Relaxed structures: TiPt8

The outermost plane of Pt on both faces of a (100) film of TiPt8 was replaced by Ni, Rh or Pd. The film has 18 atoms in its cell. They relaxed, at the in-plane lattice that an earlier step gave it.

A (100) film of TiPt8, about 8 Å thick, relaxed in PBEsol:
18
Lattice="3.8925 0 0 0 8.2991 0 0 0 19.9836" pbc="T T F"
Pt 0 2.813 6.579
Pt 0 5.486 6.579
Pt 0 0 6.674
Ti 1.946 4.15 7.812
Pt 1.946 1.403 7.942
Pt 1.946 6.896 7.942
Pt 0 2.799 9.228
Pt 0 5.501 9.228
Pt 0 0 9.424
Pt 1.946 4.15 10.56
Pt 1.946 1.351 10.756
Pt 1.946 6.948 10.756
Pt 0 2.746 12.041
Pt 0 5.553 12.041
Ti 0 0 12.171
Pt 1.946 4.15 13.309
Pt 1.946 1.337 13.405
Pt 1.946 6.963 13.405

A (100) film of TiPt8, about 8 Å thick, relaxed in r2SCAN:
18
Lattice="3.8925 0 0 0 8.2991 0 0 0 19.9836" pbc="T T F"
Pt 0 2.815 6.524
Pt 0 5.485 6.524
Pt 0 0 6.634
Ti 1.946 4.15 7.764
Pt 1.946 1.401 7.925
Pt 1.946 6.898 7.925
Pt 0 2.798 9.2
Pt 0 5.501 9.2
Pt 0 0 9.433
Pt 1.946 4.15 10.551
Pt 1.946 1.351 10.783
Pt 1.946 6.948 10.783
Pt 0 2.749 12.058
Pt 0 5.55 12.058
Ti 0 0 12.22
Pt 1.946 4.15 13.35
Pt 1.946 1.335 13.459
Pt 1.946 6.964 13.459

A (100) film of TiPt8, about 8 Å thick, with Ni for the outermost Pt, spin-polarized, relaxed in PBEsol:
18
Lattice="3.8925 0 0 0 8.2991 0 0 0 19.8262" pbc="T T F"
Ni 0 2.839 6.713
Ni 0 5.46 6.713
Ni 0 0 6.77
Pt 1.946 1.427 7.753
Pt 1.946 6.872 7.753
Ti 1.946 4.15 7.9
Pt 0 0 9.242
Pt 0 2.801 9.167
Pt 0 5.498 9.167
Pt 1.946 4.15 10.584
Pt 1.946 1.349 10.659
Pt 1.946 6.95 10.659
Ti 0 0 11.926
Pt 0 2.723 12.073
Pt 0 5.577 12.073
Ni 1.946 1.31 13.113
Ni 1.946 4.15 13.056
Ni 1.946 6.989 13.113

A (100) film of TiPt8, about 8 Å thick, with Ni for the outermost Pt, spin-polarized, relaxed in r2SCAN (doubtful):
18
Lattice="3.8925 0 0 0 8.2991 0 0 0 19.8262" pbc="T T F"
Ni 0 0 6.696
Ni 0 2.911 6.659
Ni 0 5.388 6.659
Pt 1.946 1.449 7.665
Pt 1.946 6.85 7.665
Ti 1.946 4.15 7.922
Pt 0 0 9.18
Pt 0 2.799 9.156
Pt 0 5.5 9.156
Pt 1.946 4.15 10.646
Pt 1.946 1.35 10.67
Pt 1.946 6.949 10.67
Ti 0 0 11.905
Pt 0 2.701 12.161
Pt 0 5.598 12.161
Ni 1.946 4.15 13.13
Ni 1.946 1.238 13.167
Ni 1.946 7.061 13.167

A (100) film of TiPt8, about 8 Å thick, with Rh for the outermost Pt, relaxed in PBEsol:
18
Lattice="3.8925 0 0 0 8.2991 0 0 0 19.8262" pbc="T T F"
Rh 0 0 6.625
Rh 0 2.839 6.596
Rh 0 5.46 6.596
Pt 1.946 1.411 7.804
Ti 1.946 4.15 7.821
Pt 1.946 6.889 7.804
Pt 0 0 9.249
Pt 0 2.804 9.167
Pt 0 5.495 9.167
Pt 1.946 4.15 10.577
Pt 1.946 1.345 10.659
Pt 1.946 6.954 10.659
Ti 0 0 12.005
Pt 0 2.739 12.022
Pt 0 5.56 12.022
Rh 1.946 1.31 13.23
Rh 1.946 4.15 13.201
Rh 1.946 6.989 13.23

A (100) film of TiPt8, about 8 Å thick, with Rh for the outermost Pt, relaxed in r2SCAN:
18
Lattice="3.8925 0 0 0 8.2991 0 0 0 19.8262" pbc="T T F"
Rh 0 0 6.589
Rh 0 2.846 6.556
Rh 0 5.453 6.556
Pt 1.946 1.41 7.78
Ti 1.946 4.15 7.794
Pt 1.946 6.889 7.78
Pt 0 2.805 9.142
Pt 0 5.494 9.142
Pt 0 0 9.243
Pt 1.946 4.15 10.583
Pt 1.946 1.345 10.684
Pt 1.946 6.954 10.684
Ti 0 0 12.033
Pt 0 2.74 12.046
Pt 0 5.559 12.046
Rh 1.946 4.15 13.237
Rh 1.946 1.304 13.271
Rh 1.946 6.995 13.271

A (100) film of TiPt8, about 8 Å thick, with Pd for the outermost Pt, relaxed in PBEsol:
18
Lattice="3.8925 0 0 0 8.2991 0 0 0 19.8262" pbc="T T F"
Pd 0 2.79 6.482
Pd 0 5.509 6.482
Pd 0 0 6.576
Pt 1.946 1.414 7.859
Ti 1.946 4.15 7.86
Pt 1.946 6.885 7.859
Pt 0 2.803 9.129
Pt 0 5.496 9.129
Pt 0 0 9.308
Pt 1.946 4.15 10.518
Pt 1.946 1.347 10.698
Pt 1.946 6.952 10.698
Ti 0 0 11.966
Pt 0 2.736 11.967
Pt 0 5.564 11.967
Pd 1.946 1.359 13.344
Pd 1.946 4.15 13.25
Pd 1.946 6.94 13.344

A (100) film of TiPt8, about 8 Å thick, with Pd for the outermost Pt, relaxed in r2SCAN:
18
Lattice="3.8925 0 0 0 8.2991 0 0 0 19.8262" pbc="T T F"
Pd 0 2.793 6.42
Pd 0 5.507 6.42
Pd 0 0 6.527
Pt 1.946 1.418 7.829
Ti 1.946 4.15 7.847
Pt 1.946 6.881 7.829
Pt 0 2.802 9.103
Pt 0 5.497 9.103
Pt 0 0 9.305
Pt 1.946 4.15 10.521
Pt 1.946 1.348 10.724
Pt 1.946 6.951 10.724
Ti 0 0 11.979
Pt 0 2.732 11.997
Pt 0 5.568 11.997
Pd 1.946 4.15 13.299
Pd 1.946 1.357 13.406
Pd 1.946 6.942 13.406
